Computed properties of Fe2CoPtNi4 (Pmm2)

The starting structure is that of Ni3Fe (Pm-3m), with 1/6 of the Ni replaced by Co and 1/6 of the Ni replaced by Pt in one ordered arrangement.

Method
VASP relaxed the cell in PBEsol, with PBE PAW potentials (Fe, Co, Ni, Pt), a 450 eV cutoff, Gaussian smearing of 0.1 eV. A copy was also relaxed with the machine-learned potential MACE-MPA-0.

Computing times, on virtual CPUs of a shared Intel Xeon server
Method | k-points | One run
PBEsol (VASP) | 10×11×5 | 2.9 min on 4 CPUs
MACE-MPA-0 | n/a | under 1 s on 1 CPU
One run is the wall time to compute the 8-atom cell from scratch, at fixed geometry with those k-points, plus any analysis of its bands, orbitals and charges, which differs between methods.

The density of states is a broadened average over interpolated bands, and can be 20% or more from the value at the Fermi level itself. Bulk Fe2CoPtNi4 was computed with parallel spins. At its relaxed geometry under PBEsol, one antiparallel start ends about 35 meV per magnetic atom higher, and no other order was tried. The k-mesh alone can make changes of about 3% in the density of states, so its trend here is hardly resolved.

Structure
The crystal is orthorhombic (Pmm2). Its primitive cell in POSCAR format:
Fe2CoPtNi4
1.0
3.6062 0 0
0 0 3.5623
0 -7.0201 0
Fe Co Ni Pt
2 1 4 1
Direct
0 0 0.9974
0 0 0.5036
0 0.5 0.7608
0 0.5 0.2395
0.5 0.5 0.9991
0.5 0 0.2392
0.5 0 0.7603
0.5 0.5 0.5001

Properties
Property | PBEsol | MACE-MPA-0
Formation energy (eV/atom) | −0.100 | −0.108
Spin moment per atom (μB) | 1.29 | n/a
Volume per atom (Å³) | 11.27 | 11.89
Bulk modulus (GPa) | n/a | 207
Density of states at E_F (states/eV per atom) | 0.69 | n/a

It has no band gap in PBEsol, and the states at the Fermi level are mainly Ni d and Fe d.

Stability
At 0 K, MACE-MPA-0 finds no imaginary vibration in a supercell of 32 atoms.